Relaxed structures: AlCo

In AlCo, one Co atom in 18 was replaced by Fe, Ru or Pt. All runs used one cell of 36 atoms, in which the atoms and the lattice relaxed.

Fe substituting for Co in AlCo (P-6m2), 1 in 18, spin-polarized, relaxed in PBEsol (VASP):
{"group": "P-6m2", "cell": {"a": 8.123, "c": 7.495}, "sites": [["Al", "6n", 0.222, 0.4439, 0.2486], ["Al", "6n", 0.2225, 0.1113, 0.2506], ["Al", "6n", 0.5554, 0.1108, 0.2504], ["Co", "1a", 0, 0, 0], ["Co", "1b", 0, 0, 0.5], ["Co", "1c", "1/3", "2/3", 0], ["Co", "1e", "2/3", "1/3", 0], ["Co", "1f", "2/3", "1/3", 0.5], ["Co", "6l", 0.3337, 0.001, 0], ["Co", "6m", 0.001, 0.334, 0.5], ["Fe", "1d", "1/3", "2/3", 0.5]]}

Ru substituting for Co in AlCo (P-6m2), 1 in 18, spin-polarized, relaxed in PBEsol (VASP):
{"group": "P-6m2", "cell": {"a": 8.145, "c": 7.515}, "sites": [["Al", "6n", 0.2221, 0.4443, 0.2512], ["Al", "6n", 0.2255, 0.1128, 0.2443], ["Al", "6n", 0.5554, 0.1108, 0.2505], ["Co", "1a", 0, 0, 0], ["Co", "1c", "1/3", "2/3", 0], ["Co", "1d", "1/3", "2/3", 0.5], ["Co", "1e", "2/3", "1/3", 0], ["Co", "1f", "2/3", "1/3", 0.5], ["Co", "6l", 0.0021, 0.3369, 0], ["Co", "6m", 0.3342, 0.0008, 0.5], ["Ru", "1b", 0, 0, 0.5]]}

Pt substituting for Co in AlCo (P-6m2), 1 in 18, spin-polarized, relaxed in PBEsol (VASP):
{"group": "P-6m2", "cell": {"a": 8.161, "c": 7.519}, "sites": [["Al", "6n", 0.2227, 0.4454, 0.2518], ["Al", "6n", 0.2283, 0.1141, 0.2427], ["Al", "6n", 0.5558, 0.1116, 0.2485], ["Co", "1a", 0, 0, 0], ["Co", "1c", "1/3", "2/3", 0], ["Co", "1d", "1/3", "2/3", 0.5], ["Co", "1e", "2/3", "1/3", 0], ["Co", "1f", "2/3", "1/3", 0.5], ["Co", "6l", 0.0039, 0.3375, 0], ["Co", "6m", 0.3393, 0.0024, 0.5], ["Pt", "1b", 0, 0, 0.5]]}
